Relaxed structures: Sn3Te2

Films of Sn3Te2 with (010) faces were cut to different thicknesses. Each has the bulk's composition, and bare surfaces. The in-plane lattice was held at the bulk's, and all atoms relaxed.

The (010) surface of Sn3Te2 (P21/m), 4.0 Å film, relaxed in PBE (Quantum ESPRESSO):
10
Lattice="9.7003 0.009 0 -2.0055 8.524 0 0 0 15.0135" pbc="T T F"
Te 0.519 6.8 6.301
Te 5.423 5.335 6.401
Sn 8.498 0.2 6.544
Sn 4.834 2.46 6.937
Sn -0.293 3.029 7.026
Sn 7.988 5.504 7.987
Sn 2.861 6.073 8.076
Sn -0.803 8.333 8.47
Te 2.272 3.198 8.613
Te 7.176 1.733 8.712

The (010) surface of Sn3Te2 (P21/m), 6.0 Å film, relaxed in PBE (Quantum ESPRESSO):
15
Lattice="9.7003 0.009 0 -2.0055 8.524 0 0 0 17.0269" pbc="T T F"
Sn 4.496 2.003 6.388
Te 2.229 3.841 6.404
Te 0.985 8.029 6.456
Sn 8.855 1.252 6.842
Sn 7.992 5.079 6.857
Te 6.545 0.519 8.513
Sn 0.267 3.482 8.513
Te 5.692 4.524 8.513
Sn 2.761 6.332 8.513
Sn -1.133 7.734 8.513
Sn 8.855 1.252 10.185
Sn 7.992 5.079 10.17
Sn 4.496 2.003 10.639
Te 2.229 3.841 10.623
Te 0.985 8.029 10.57

The (010) surface of Sn3Te2 (P21/m), 8.1 Å film, relaxed in PBE (Quantum ESPRESSO):
20
Lattice="9.7003 0.009 0 -2.0055 8.524 0 0 0 19.0404" pbc="T T F"
Sn 9.016 0.996 6.385
Sn 8.152 5.199 6.423
Te 2.975 4.161 6.637
Te 2.074 8.145 6.599
Sn 5.36 2.314 7.414
Sn -0.617 7.742 7.501
Sn 0.403 3.393 7.618
Sn 3.411 6.39 8.613
Te 6.352 5.047 8.711
Te 7.488 0.382 8.792
Te 0.207 8.152 10.249
Te 1.342 3.487 10.329
Sn 4.284 2.143 10.428
Sn 7.292 5.14 11.422
Sn 8.311 0.791 11.539
Sn 2.334 6.219 11.626
Te 5.621 0.388 12.441
Te 4.72 4.372 12.403
Sn -0.457 3.334 12.618
Sn -1.321 7.537 12.656
